Relaxed structures: PdSn4

Films of PdSn4 were cut with (100) or (101) faces. Each has the bulk's composition, and bare surfaces. The in-plane lattice was held at the bulk's, and all atoms relaxed.

PdSn4 (P4/nbm), relaxed in r2SCAN:
{"group": "P4/nbm", "origin": 2, "cell": {"a": 6.484, "c": 5.742}, "sites": [["Pd", "2a", 0.25, 0.25, 0], ["Sn", "8m", 0.0751, 0.5752, 0.2573]]}

PdSn4 (P4/nbm), relaxed in PBEsol:
{"group": "P4/nbm", "origin": 2, "cell": {"a": 6.454, "c": 5.644}, "sites": [["Pd", "2a", 0.25, 0.25, 0], ["Sn", "8m", 0.0785, 0.5785, 0.2564]]}

The (100) surface of PdSn4 (P4/nbm), 12.9 Å film, relaxed in r2SCAN:
20
Lattice="6.4842 0 0 0 5.7419 0 0 0 24.8946" pbc="T T F"
Sn 4.427 0.977 6.503
Sn 2.057 4.765 6.503
Pd 0 0 7.921
Sn 2.196 1.445 8.602
Sn 4.288 4.297 8.602
Sn 5.178 1.582 9.669
Sn 1.306 4.159 9.669
Pd 3.242 0 10.868
Sn 1.164 1.487 11.992
Sn 5.32 4.255 11.992
Sn 4.406 1.487 12.902
Sn 2.078 4.255 12.902
Pd 0 0 14.026
Sn 1.936 1.582 15.226
Sn 4.548 4.159 15.226
Sn 5.438 1.445 16.292
Sn 1.046 4.297 16.292
Pd 3.242 0 16.974
Sn 1.185 0.977 18.392
Sn 5.299 4.765 18.392

The (100) surface of PdSn4 (P4/nbm), 12.9 Å film, relaxed in PBEsol:
20
Lattice="6.454 0 0 0 5.6442 0 0 0 24.8946" pbc="T T F"
Sn 4.398 1.025 6.553
Sn 2.056 4.619 6.553
Pd 0 0 7.905
Sn 2.183 1.44 8.623
Sn 4.271 4.204 8.623
Sn 5.205 1.529 9.737
Sn 1.249 4.115 9.737
Pd 3.227 0 10.876
Sn 1.107 1.453 11.933
Sn 5.347 4.192 11.933
Sn 4.334 1.453 12.961
Sn 2.12 4.192 12.961
Pd 0 0 14.019
Sn 1.978 1.529 15.158
Sn 4.476 4.115 15.158
Sn 5.41 1.44 16.271
Sn 1.044 4.204 16.271
Pd 3.227 0 16.99
Sn 1.171 1.025 18.342
Sn 5.283 4.619 18.342

The (101) surface of PdSn4 (P4/nbm), 8.5 Å film, relaxed in r2SCAN:
20
Lattice="6.4842 0 0 0 8.6609 0 0 0 20.0945" pbc="T T F"
Sn 4.847 3.025 6.564
Sn 1.896 6.987 6.667
Sn 4.91 7.248 6.8
Sn 2.003 3.29 7.242
Pd 0.042 5.085 7.204
Sn 1.343 0.654 8.449
Sn 4.829 0.935 8.66
Sn 4.362 4.956 8.865
Pd 3.231 7.398 9.218
Sn 1.187 5.597 9.561
Sn 2.055 2.918 10.534
Pd 0.011 1.117 10.877
Sn 5.365 3.559 11.229
Sn 4.898 7.58 11.435
Sn 1.899 7.861 11.646
Pd 3.2 3.43 12.891
Sn 1.239 5.225 12.853
Sn 4.817 1.267 13.295
Sn 1.346 1.528 13.427
Sn 4.879 5.49 13.53

The (101) surface of PdSn4 (P4/nbm), 8.5 Å film, relaxed in PBEsol:
20
Lattice="6.454 0 0 0 8.5738 0 0 0 20.0945" pbc="T T F"
Sn 4.832 2.98 6.601
Sn 2.002 6.769 6.723
Sn 4.991 7.338 6.972
Sn 1.919 3.215 7.275
Pd 0.005 5.049 7.268
Sn 1.109 0.53 8.379
Sn 4.54 1.141 8.923
Sn 4.268 4.906 8.867
Pd 3.171 7.354 9.235
Sn 1.075 5.616 9.669
Sn 2.152 2.813 10.425
Pd 0.056 1.076 10.86
Sn 5.413 3.523 11.228
Sn 5.141 7.289 11.171
Sn 2.118 7.9 11.716
Pd 3.222 3.38 12.827
Sn 1.308 5.214 12.82
Sn 4.69 1.092 13.123
Sn 1.225 1.66 13.372
Sn 4.849 5.449 13.494
